Relaxed structures: MgNi4S6

Films of MgNi4S6 with (0001) faces were cut to different thicknesses. Each has the bulk's composition, and bare surfaces. Indices refer to the conventional cell of the ordered crystal (R-3). The in-plane lattice was held at the bulk's, and all atoms relaxed.

The (0001) surface of MgNi4S6 (R-3), 5.3 Å film, spin-polarized, relaxed in PBEsol (VASP):
11
Lattice="5.8157 0 0 -2.9078 5.0365 0 0 0 18.1594" pbc="T T F"
Ni 0 3.358 6.86
S 1.861 0.134 7.658
S 4.769 1.545 7.658
S 2.093 3.358 7.658
Ni 0 0 9.08
Ni 2.908 1.679 9.08
Mg 0 3.358 9.08
S 3.954 0.134 10.501
S 1.046 1.545 10.501
S 3.723 3.358 10.501
Ni 0 3.358 11.299

The (0001) surface of MgNi4S6 (R-3), 10.7 Å film, relaxed in PBEsol (VASP):
22
Lattice="5.8157 0 0 -2.9078 5.0365 0 0 0 23.4931" pbc="T T F"
Ni 0 3.358 6.962
S 1.91 0.13 7.625
S 4.748 1.589 7.625
S 2.066 3.317 7.625
Ni 0 0 8.911
Ni 2.908 1.679 9.065
Mg 0 3.358 9.233
S 4.019 0.135 10.399
S 1.015 1.488 10.399
S 3.689 3.414 10.399
Ni 0 3.358 11.742
Ni 0 0 11.751
S -1.015 1.869 13.094
S 1.796 3.223 13.094
S -0.782 4.981 13.094
Mg 0 0 14.26
Ni 2.908 1.679 14.429
Ni 0 3.358 14.583
S 3.75 0.04 15.868
S 1.068 1.769 15.868
S 3.906 3.227 15.868
Ni 0 0 16.531

The (0001) surface of MgNi4S6 (R-3), 16.0 Å film, relaxed in PBEsol (VASP):
33
Lattice="5.8157 0 0 -2.9078 5.0365 0 0 0 28.8267" pbc="T T F"
Ni 0 3.358 6.955
S 1.91 0.129 7.623
S 4.749 1.589 7.623
S 2.065 3.318 7.623
Ni 0 0 8.919
Ni 2.908 1.679 9.058
Mg 0 3.358 9.225
S 4.023 0.136 10.402
S 1.015 1.485 10.402
S 3.686 3.415 10.402
Ni 0 3.358 11.724
Ni 0 0 11.817
S -0.957 1.831 13.062
S 1.801 3.293 13.062
S -0.844 4.95 13.062
Ni 2.908 1.679 14.235
Mg 0 0 14.413
Ni 0 3.358 14.592
S 3.752 0.087 15.764
S 1.107 1.744 15.764
S 3.864 3.206 15.764
Ni 0 0 17.01
Ni 2.908 1.679 17.103
S -0.779 1.621 18.425
S 1.893 3.552 18.425
S -1.115 4.9 18.425
Mg 2.908 1.679 19.601
Ni 0 3.358 19.769
Ni 0 0 19.908
S 0.843 1.718 21.203
S -1.841 3.447 21.203
S 0.998 4.907 21.203
Ni 2.908 1.679 21.872
